Relaxed structures: Ru3PtGeSi3

Films of Ru3PtGeSi3 with (110) faces were cut to different thicknesses. Each has the bulk's composition, and bare surfaces. The in-plane lattice was held at the bulk's, and all atoms relaxed.

Ru3PtGeSi3 (P4mm), relaxed in PBEsol:
{"group": "P4mm", "cell": {"a": 2.99, "c": 11.696}, "sites": [["Ge", "1b", 0.5, 0.5, 0.6266], ["Pt", "1a", 0, 0, 0.2485], ["Ru", "1a", 0, 0, 0.0025], ["Ru", "1a", 0, 0, 0.4927], ["Ru", "1a", 0, 0, 0.7573], ["Si", "1b", 0.5, 0.5, 0.1189], ["Si", "1b", 0.5, 0.5, 0.3778], ["Si", "1b", 0.5, 0.5, 0.8757]]}

The (110) surface of Ru3PtGeSi3 (P4mm), 4.2 Å film, relaxed in r2SCAN:
16
Lattice="11.7197 0 0 0 4.2371 0 0 0 15.1144" pbc="T T F"
Ge 4.377 0 6.412
Si 10.353 0 6.514
Pt 8.809 2.119 6.503
Si 1.453 0 6.608
Si 7.255 0 6.551
Ru 2.895 2.119 6.571
Ru 5.934 2.119 6.563
Ru 11.662 2.119 6.568
Ru 2.895 0 8.543
Ru 11.662 0 8.546
Si 1.453 2.119 8.506
Ru 5.934 0 8.551
Pt 8.809 0 8.611
Si 7.255 2.119 8.564
Si 10.353 2.119 8.601
Ge 4.377 2.119 8.702

The (110) surface of Ru3PtGeSi3 (P4mm), 4.2 Å film, relaxed in PBEsol:
16
Lattice="11.6964 0 0 0 4.2286 0 0 0 15.1144" pbc="T T F"
Ge 4.371 0 6.413
Si 7.241 0 6.541
Si 10.328 0 6.509
Pt 8.791 2.114 6.512
Si 1.453 0 6.599
Ru 2.891 2.114 6.573
Ru 5.919 2.114 6.566
Ru 11.641 2.114 6.571
Ru 2.891 0 8.541
Ru 5.919 0 8.548
Ru 11.641 0 8.544
Si 1.453 2.114 8.516
Pt 8.791 0 8.603
Si 7.241 2.114 8.573
Si 10.328 2.114 8.606
Ge 4.371 2.114 8.701

The (110) surface of Ru3PtGeSi3 (P4mm), 6.3 Å film, relaxed in r2SCAN:
24
Lattice="11.7197 0 0 0 4.2371 0 0 0 17.2288" pbc="T T F"
Ge 4.318 0 6.109
Si 10.395 0 6.441
Si 7.17 0 6.5
Si 1.532 0 6.573
Ru 2.924 2.119 6.63
Ru 5.881 2.119 6.605
Pt 8.836 2.119 6.638
Ru 11.714 2.119 6.642
Ru 2.842 0 8.614
Ru 5.971 0 8.614
Pt 8.804 0 8.614
Ru 11.621 0 8.614
Si 1.484 2.119 8.614
Ge 4.38 2.119 8.614
Si 7.187 2.119 8.614
Si 10.39 2.119 8.614
Ru 2.924 2.119 10.599
Ru 5.881 2.119 10.624
Pt 8.836 2.119 10.591
Ru 11.714 2.119 10.586
Si 1.532 0 10.656
Si 7.17 0 10.729
Si 10.395 0 10.788
Ge 4.318 0 11.12

The (110) surface of Ru3PtGeSi3 (P4mm), 6.3 Å film, relaxed in PBEsol:
24
Lattice="11.6964 0 0 0 4.2286 0 0 0 17.2288" pbc="T T F"
Ge 4.32 0 6.155
Si 10.373 0 6.441
Si 7.165 0 6.496
Si 1.521 0 6.565
Ru 2.916 2.114 6.632
Ru 5.87 2.114 6.607
Pt 8.812 2.114 6.634
Ru 11.692 2.114 6.644
Ru 2.837 0 8.614
Ru 5.956 0 8.614
Pt 8.784 0 8.614
Ru 11.595 0 8.614
Si 1.477 2.114 8.614
Ge 4.373 2.114 8.614
Si 7.181 2.114 8.614
Si 10.361 2.114 8.614
Ru 2.916 2.114 10.597
Ru 5.87 2.114 10.622
Pt 8.812 2.114 10.595
Ru 11.692 2.114 10.585
Si 1.521 0 10.664
Si 7.165 0 10.733
Si 10.373 0 10.788
Ge 4.32 0 11.074

The (110) surface of Ru3PtGeSi3 (P4mm), 8.5 Å film, relaxed in r2SCAN:
32
Lattice="11.7197 0 0 0 4.2371 0 0 0 19.3433" pbc="T T F"
Ge 4.303 0 6.13
Si 1.511 0 6.548
Si 7.181 0 6.484
Si 10.425 0 6.461
Ru 2.899 2.119 6.629
Ru 5.894 2.119 6.596
Pt 8.822 2.119 6.618
Ru 11.712 2.119 6.66
Si 1.492 2.119 8.608
Ge 4.372 2.119 8.562
Si 7.199 2.119 8.56
Si 10.383 2.119 8.579
Ru 2.858 0 8.667
Ru 5.955 0 8.659
Pt 8.81 0 8.678
Ru 11.664 0 8.674
Si 1.492 0 10.735
Ru 2.858 2.119 10.677
Ru 5.955 2.119 10.685
Pt 8.81 2.119 10.665
Ru 11.664 2.119 10.67
Ge 4.372 0 10.781
Si 7.199 0 10.784
Si 10.383 0 10.765
Ru 2.899 0 12.714
Ru 5.894 0 12.747
Pt 8.822 0 12.725
Ru 11.712 0 12.683
Si 1.511 2.119 12.795
Si 7.181 2.119 12.859
Si 10.425 2.119 12.882
Ge 4.303 2.119 13.213

The (110) surface of Ru3PtGeSi3 (P4mm), 8.5 Å film, relaxed in PBEsol:
32
Lattice="11.6964 0 0 0 4.2286 0 0 0 19.3433" pbc="T T F"
Ge 4.309 0 6.191
Si 1.503 0 6.541
Si 7.18 0 6.484
Si 10.397 0 6.464
Ru 2.89 2.114 6.635
Ru 5.884 2.114 6.604
Pt 8.802 2.114 6.618
Ru 11.689 2.114 6.663
Si 1.485 2.114 8.612
Ge 4.364 2.114 8.572
Si 7.189 2.114 8.568
Si 10.357 2.114 8.582
Ru 2.856 0 8.665
Ru 5.935 0 8.655
Pt 8.787 0 8.674
Ru 11.641 0 8.673
Si 1.485 0 10.732
Ru 2.856 2.114 10.679
Ru 5.935 2.114 10.688
Pt 8.787 2.114 10.67
Ru 11.641 2.114 10.67
Ge 4.364 0 10.771
Si 7.189 0 10.775
Si 10.357 0 10.761
Ru 2.89 0 12.709
Ru 5.884 0 12.739
Pt 8.802 0 12.725
Ru 11.689 0 12.68
Si 1.503 2.114 12.802
Si 7.18 2.114 12.859
Si 10.397 2.114 12.879
Ge 4.309 2.114 13.152

The (110) surface of Ru3PtGeSi3 (P4mm), 10.6 Å film, relaxed in r2SCAN:
40
Lattice="11.7197 0 0 0 4.2371 0 0 0 21.4577" pbc="T T F"
Ge 4.323 0 6.103
Si 10.445 0 6.405
Si 7.176 0 6.454
Si 1.492 0 6.555
Ru 2.905 2.119 6.643
Ru 5.882 2.119 6.606
Pt 8.82 2.119 6.569
Ru 11.688 2.119 6.676
Si 7.224 2.119 8.538
Pt 8.817 0 8.637
Si 1.48 2.119 8.6
Ge 4.374 2.119 8.577
Si 10.369 2.119 8.598
Ru 2.852 0 8.684
Ru 5.966 0 8.668
Ru 11.663 0 8.695
Si 1.479 0 10.729
Ge 4.374 0 10.729
Si 7.24 0 10.729
Si 10.358 0 10.729
Ru 2.853 2.119 10.729
Ru 5.964 2.119 10.729
Pt 8.807 2.119 10.729
Ru 11.668 2.119 10.729
Ru 2.852 0 12.773
Ru 5.966 0 12.79
Pt 8.817 0 12.821
Ru 11.663 0 12.762
Si 1.48 2.119 12.857
Ge 4.374 2.119 12.88
Si 7.224 2.119 12.919
Si 10.369 2.119 12.859
Ru 2.905 2.119 14.814
Ru 11.688 2.119 14.782
Si 1.492 0 14.902
Ru 5.882 2.119 14.852
Pt 8.82 2.119 14.889
Si 7.176 0 15.003
Si 10.445 0 15.052
Ge 4.323 0 15.355

The (110) surface of Ru3PtGeSi3 (P4mm), 10.6 Å film, relaxed in PBEsol:
40
Lattice="11.6964 0 0 0 4.2286 0 0 0 21.4577" pbc="T T F"
Ge 4.323 0 6.161
Si 10.409 0 6.422
Si 1.49 0 6.548
Si 7.175 0 6.461
Ru 5.876 2.114 6.618
Pt 8.803 2.114 6.579
Ru 2.897 2.114 6.653
Ru 11.671 2.114 6.681
Pt 8.794 0 8.638
Si 1.475 2.114 8.61
Ge 4.367 2.114 8.589
Si 7.215 2.114 8.555
Si 10.343 2.114 8.601
Ru 2.849 0 8.685
Ru 5.947 0 8.669
Ru 11.639 0 8.696
Si 1.474 0 10.729
Ge 4.364 0 10.729
Si 7.226 0 10.729
Si 10.333 0 10.729
Ru 2.85 2.114 10.729
Ru 5.943 2.114 10.729
Pt 8.784 2.114 10.729
Ru 11.646 2.114 10.729
Ru 2.849 0 12.773
Ru 5.947 0 12.789
Pt 8.794 0 12.82
Ru 11.639 0 12.761
Si 1.475 2.114 12.848
Ge 4.367 2.114 12.869
Si 7.215 2.114 12.903
Si 10.343 2.114 12.856
Ru 2.897 2.114 14.805
Ru 5.876 2.114 14.84
Ru 11.671 2.114 14.777
Si 1.49 0 14.91
Pt 8.803 2.114 14.879
Si 7.175 0 14.997
Si 10.409 0 15.036
Ge 4.323 0 15.296
